MgCr4Te8 (R-3m)

This crystal was built from MgCr4S8 (R3m) by replacing S by Te.

We optimised the atoms and lattice with plane-wave PBE in VASP, keeping the symmetry. We then ran r2SCAN (VASP) and LDA (GPAW) on the result. For comparison we relaxed it with the machine-learned potential MACE-MPA-0.

Computing times, on virtual CPUs of a shared server
Method | k-points | One run
PBE (VASP) | 6×6×6 | not given
LDA (GPAW) | 6×6×6 | 6.2 min on 6 CPUs
r2SCAN (VASP) | 6×6×6 | not given
HSE06 (VASP) | 3×3×3 | not given
MACE-MPA-0 | n/a | under 1 s on 1 CPU
One run is the wall time to compute the 13-atom cell from scratch, at fixed geometry with those k-points, plus any analysis of its bands, orbitals and charges, which differs between methods.

The density of states is a broadened average over interpolated bands, and can be 20% or more from the value at the Fermi level itself. Bulk MgCr4Te8 was computed with parallel spins. At its relaxed geometry under PBE, one antiparallel start ends about 95 meV per magnetic atom higher, and no other order was tried.

Trigonal, R-3m (No. 166, hexagonal axes), with a = 7.931 Å, c = 19.504 Å
Mg 3a (0, 0, 0)
Te 18h (0.1762, 0.3523, 0.0814), 6c (0, 0, 0.2563)
Cr 9e (0, 1/2, 0), 3b (0, 0, 1/2)

At 0 K, MACE-MPA-0 finds no imaginary vibration at the zone centre.

Property | Method and value
Formation energy (eV/atom) | PBE gives −0.253, MACE-MPA-0 gives −0.296
Spin moment per atom (μB) | PBE gives 0.83, r2SCAN gives 0.85, LDA gives 0.84
Volume per atom (Å³) | PBE gives 27.24, MACE-MPA-0 gives 27.49
Bulk modulus (GPa) | MACE-MPA-0 gives 32
Density of states within 0.4 eV of E_F (states/eV per atom) | PBE gives 0.44, r2SCAN gives 0.37, LDA gives 0.49

It has no band gap in PBE, and the states at the Fermi level are mainly Te p and Cr d.